Sc2ZnSnO6 (P-6m2)

This crystal was modelled from Sc2CdSnO6 (P-6m2; itself made from InGaO3 by substitution) by replacing Cd by Zn.

We optimised the atoms and lattice with plane-wave PBEsol in VASP, keeping the symmetry. We then ran the hybrid PBEsol0 (VASP) on the result. For comparison we relaxed it with the machine-learned potential MACE-MPA-0+D3(BJ).

Computing times, on virtual CPUs of a shared server
Method | k-points | One run
PBEsol (VASP) | 8×8×2 | 2.9 min on 1 CPU
r2SCAN (VASP) | 8×8×2 | 5.4 min on 6 CPUs
PBEsol0 (VASP) | 5×5×1 | 10 min on 4 CPUs
MACE-MPA-0+D3(BJ) | n/a | under 1 s on 1 CPU
One run is the wall time to compute the 10-atom cell from scratch, at fixed geometry with those k-points, plus any analysis of its bands, orbitals and charges, which differs between methods.

A machine-learned potential finds that this structure, once disturbed, distorts and gains at least 37 meV per atom. The PBEsol0 k-mesh misses a band edge, which was reached by a step of 0.08 eV along the PBEsol bands.

The crystal is hexagonal (P-6m2). Its primitive cell in extended XYZ format, in Å:
10
Lattice="3.49 0 0 -1.745 3.0224 0 0 0 11.4193" pbc="T T T"
O 0 2.015 2.026
O 1.745 1.007 7.676
O 1.745 1.007 3.744
O 0 2.015 9.393
O 0 0 0
O 0 0 5.71
Sc 0 0 2.507
Sc 0 0 8.912
Zn 0 2.015 0
Sn 1.745 1.007 5.71

Property | Method and value
Band gap (eV) | PBEsol gives 0.37, PBEsol0 gives 2.34
Formation energy (eV/atom) | PBEsol gives −2.453, MACE-MPA-0+D3(BJ) gives −2.554
Volume per atom (Å³) | PBEsol gives 12.05, MACE-MPA-0+D3(BJ) gives 12.27
Bulk modulus (GPa) | MACE-MPA-0+D3(BJ) gives 152
Harmonic-mean electron mass (m_e) | PBEsol gives 0.451
Harmonic-mean hole mass (m_e) | PBEsol gives 6.59

In PBEsol the gap is indirect; the valence edge is mainly O p and Zn d; the conduction edge is mainly O p and Sn s.

At 0 K, MACE-MPA-0+D3(BJ) finds it unstable, with imaginary vibration at the zone centre (down to 41i cm⁻¹).